Relaxed structures: Nb4W2Mo3

In Nb4W2Mo3, every Mo atom was replaced by Co or Ta. Each began in the structure of Nb4W2Mo3, and the atoms and the lattice relaxed within its symmetry.

Nb4W2Mo3 (P-3m1), relaxed in BEEF-vdW (VASP) (doubtful: the result may have an error that comes from the set-up or the analysis):
{"group": "P-3m1", "cell": {"a": 4.565, "c": 8.413}, "sites": [["Mo", "1a", 0, 0, 0], ["Mo", "2d", "1/3", "2/3", 0.4496], ["Nb", "2c", 0, 0, 0.3308], ["Nb", "2d", "1/3", "2/3", 0.1105], ["W", "2d", "1/3", "2/3", 0.7729]]}

Nb4W2Ta3 (P-3m1), relaxed in PBEsol (VASP) (doubtful: the result may have an error that comes from the set-up or the analysis):
{"group": "P-3m1", "cell": {"a": 4.603, "c": 8.353}, "sites": [["Nb", "2c", 0, 0, 0.3312], ["Nb", "2d", "1/3", "2/3", 0.1108], ["Ta", "1a", 0, 0, 0], ["Ta", "2d", "1/3", "2/3", 0.4465], ["W", "2d", "1/3", "2/3", 0.7771]]}

Nb4W2Ta3 (P-3m1), relaxed in BEEF-vdW (VASP) (doubtful: the result may have an error that comes from the set-up or the analysis):
{"group": "P-3m1", "cell": {"a": 4.658, "c": 8.469}, "sites": [["Nb", "2c", 0, 0, 0.3314], ["Nb", "2d", "1/3", "2/3", 0.1109], ["Ta", "1a", 0, 0, 0], ["Ta", "2d", "1/3", "2/3", 0.4468], ["W", "2d", "1/3", "2/3", 0.7771]]}

Nb4W2Ta3 (P-3m1), held on the lattice of Nb4W2Mo3, relaxed in r2SCAN (VASP) (doubtful: the result may have an error that comes from the set-up or the analysis):
{"group": "P-3m1", "cell": {"a": 4.543, "c": 8.389}, "sites": [["Nb", "2c", 0, 0, 0.3314], ["Nb", "2d", "1/3", "2/3", 0.1108], ["Ta", "1a", 0, 0, 0], ["Ta", "2d", "1/3", "2/3", 0.4462], ["W", "2d", "1/3", "2/3", 0.777]]}

Nb4W2Ta3 (P-3m1), held on the lattice of Nb4W2Mo3, relaxed in PBEsol (VASP) (doubtful: the result may have an error that comes from the set-up or the analysis):
{"group": "P-3m1", "cell": {"a": 4.512, "c": 8.31}, "sites": [["Nb", "2c", 0, 0, 0.3315], ["Nb", "2d", "1/3", "2/3", 0.1108], ["Ta", "1a", 0, 0, 0], ["Ta", "2d", "1/3", "2/3", 0.4455], ["W", "2d", "1/3", "2/3", 0.7772]]}

Nb4W2Ta3 (P-3m1), held on the lattice of Nb4W2Mo3, relaxed in BEEF-vdW (VASP) (doubtful: the result may have an error that comes from the set-up or the analysis):
{"group": "P-3m1", "cell": {"a": 4.565, "c": 8.413}, "sites": [["Nb", "2c", 0, 0, 0.3316], ["Nb", "2d", "1/3", "2/3", 0.1109], ["Ta", "1a", 0, 0, 0], ["Ta", "2d", "1/3", "2/3", 0.4457], ["W", "2d", "1/3", "2/3", 0.7772]]}
